Monoclinic Ge5Si9 from first principles

The starting structure is that of Si (Fd-3m), with 5/14 of the Si replaced by Ge in one ordered arrangement.

Method
Structure relaxed by PBE in the program GPAW. Also run on that structure: the hybrid HSE06@PBE (GPAW). Relaxed separately: the machine-learned potential PET-MAD-S 1.6.

Computing times, on virtual CPUs of a shared server
Method | k-points | One run
PBE (GPAW) | 6×6×2 | 3.2 min on 4 CPUs
revTPSS (VASP) | 6×6×2 | not given
HSE06@PBE (GPAW) | 4×4×1 | 3.9 min on 2 CPUs
PET-MAD-S 1.6 | n/a | under 1 s on 1 CPU
One run is the wall time to compute the 14-atom cell from scratch, at fixed geometry with those k-points, plus any analysis of its bands, orbitals and charges, which differs between methods.

The HSE06@PBE k-mesh misses a band edge, which was reached by a step of 0.14 eV along the PBE bands. In PBE, the conduction edge lies off the points of symmetry and was only roughly located, which at times puts the electron mass 10% or more off.

Properties
Property | Method and value
Band gap (eV) | PBE gives 0.54, HSE06@PBE gives 1.08
Formation energy (eV/atom) | PBE gives 0.023, PET-MAD-S 1.6 gives 0.002
Volume per atom (Å³) | PBE gives 21.62, PET-MAD-S 1.6 gives 21.02
Bulk modulus (GPa) | PET-MAD-S 1.6 gives 81
Harmonic-mean electron mass (m_e) | PBE gives 0.257

In PBE the gap is indirect; the valence edge is mainly Si p and Ge p.

Stability
At 0 K, PET-MAD-S 1.6 finds no imaginary vibration in a supercell of 56 atoms. In PBE it is unstable against its elements.

Structure
The crystal is monoclinic (Cm). Its primitive cell in extended XYZ format, in Å:
14
Lattice="0.6522 -1.9725 6.4973 0.6521 1.9725 6.4973 -11.8086 0 0" pbc="T T T"
Si -3.252 0 5.074
Si -1.352 0 12.067
Si -4.549 0 8.846
Si -3.933 0 2.794
Si -5.898 0 12.553
Si -8.544 0 3.273
Si -9.858 0 6.928
Si -10.468 0 4.647
Si -2.037 0 1.363
Ge -5.22 0 6.508
Ge -6.556 0 10.222
Ge -9.197 0 0.937
Ge 0.656 0 10.694
Ge -0.046 0 8.305